Relaxed structures: AgAl3

In AgAl3, every Ag atom was replaced by Cu, Ir or Pt. Each began in the structure of AgAl3, and the atoms and the lattice relaxed within its symmetry.

AgAl3 (C2/m), relaxed in PBE (VASP):
{"group": "C2/m", "cell": {"a": 9.528, "b": 2.895, "c": 4.96, "beta": 99.84}, "sites": [["Ag", "2b", 0, 0.5, 0], ["Al", "2c", 0, 0, 0.5], ["Al", "4i", 0.2483, 0, 0.252]]}

CuAl3 (C2/m), relaxed in PBE (VASP):
{"group": "C2/m", "cell": {"a": 9.169, "b": 2.802, "c": 4.81, "beta": 101.03}, "sites": [["Al", "2c", 0, 0, 0.5], ["Al", "4i", 0.2405, 0, 0.2417], ["Cu", "2b", 0, 0.5, 0]]}

IrAl3 (C2/m), relaxed in PBE (VASP):
{"group": "C2/m", "cell": {"a": 8.881, "b": 2.932, "c": 4.601, "beta": 98.38}, "sites": [["Al", "2c", 0, 0, 0.5], ["Al", "4i", 0.2412, 0, 0.2408], ["Ir", "2b", 0, 0.5, 0]]}

PtAl3 (C2/m), relaxed in PBE (VASP):
{"group": "C2/m", "cell": {"a": 8.703, "b": 3.123, "c": 4.638, "beta": 98.21}, "sites": [["Al", "2c", 0, 0, 0.5], ["Al", "4i", 0.2437, 0, 0.244], ["Pt", "2b", 0, 0.5, 0]]}

CuAl3 (C2/m), held on the lattice of AgAl3, relaxed in PBE (VASP):
{"group": "C2/m", "cell": {"a": 9.532, "b": 2.897, "c": 4.955, "beta": 99.77}, "sites": [["Al", "2c", 0, 0, 0.5], ["Al", "4i", 0.2398, 0, 0.2407], ["Cu", "2b", 0, 0.5, 0]]}
